Relaxed structures: CoNi7B4

In CoNi7B4, every Ni atom was replaced by Mn, Fe or Pd. Each began in the structure of CoNi7B4, and the atoms and the lattice relaxed within its symmetry.

CoMn7B4 (Amm2), held on the lattice of CoNi7B4, spin-polarized, relaxed in PBEsol (VASP) (doubtful):
{"group": "Amm2", "cell": {"a": 6.952, "b": 4.199, "c": 6.962}, "sites": [["B", "8f", 0.2521, 0.2396, 0.0004], ["Co", "2b", 0.5, 0, 0.0841], ["Mn", "2a", 0, 0, 0.5874], ["Mn", "2a", 0, 0, 0.9128], ["Mn", "2b", 0.5, 0, 0.4146], ["Mn", "4c", 0.1611, 0, 0.254], ["Mn", "4c", 0.3372, 0, 0.7457]]}
